Relaxed structures: FeCo4In5

In FeCo4In5, every Co atom was replaced by Ni or Rh. Each began in the structure of FeCo4In5, and the atoms and the lattice relaxed within its symmetry.

FeNi4In5 (P4/mmm), spin-polarized, relaxed in r2SCAN (VASP):
{"group": "P4/mmm", "cell": {"a": 3.09, "c": 16.148}, "sites": [["Fe", "1a", 0, 0, 0], ["In", "1d", 0.5, 0.5, 0.5], ["In", "2h", 0.5, 0.5, 0.1088], ["In", "2h", 0.5, 0.5, 0.3047], ["Ni", "2g", 0, 0, 0.2067], ["Ni", "2g", 0, 0, 0.4018]]}

FeRh4In5 (P4/mmm), spin-polarized, relaxed in r2SCAN (VASP):
{"group": "P4/mmm", "cell": {"a": 3.165, "c": 16.491}, "sites": [["Fe", "1a", 0, 0, 0], ["In", "1d", 0.5, 0.5, 0.5], ["In", "2h", 0.5, 0.5, 0.101], ["In", "2h", 0.5, 0.5, 0.3005], ["Rh", "2g", 0, 0, 0.2021], ["Rh", "2g", 0, 0, 0.4009]]}

FeRh4In5 (P4/mmm), held on the lattice of FeCo4In5, spin-polarized, relaxed in PBEsol (VASP):
{"group": "P4/mmm", "cell": {"a": 3.056, "c": 15.787}, "sites": [["Fe", "1a", 0, 0, 0], ["In", "1d", 0.5, 0.5, 0.5], ["In", "2h", 0.5, 0.5, 0.0926], ["In", "2h", 0.5, 0.5, 0.2959], ["Rh", "2g", 0, 0, 0.1953], ["Rh", "2g", 0, 0, 0.398]]}

FeRh4In5 (P4/mmm), held on the lattice of FeCo4In5, spin-polarized, relaxed in r2SCAN (VASP) (doubtful):
{"group": "P4/mmm", "cell": {"a": 3.105, "c": 16.037}, "sites": [["Fe", "1a", 0, 0, 0], ["In", "1d", 0.5, 0.5, 0.5], ["In", "2h", 0.5, 0.5, 0.0985], ["In", "2h", 0.5, 0.5, 0.2993], ["Rh", "2g", 0, 0, 0.2003], ["Rh", "2g", 0, 0, 0.4003]]}
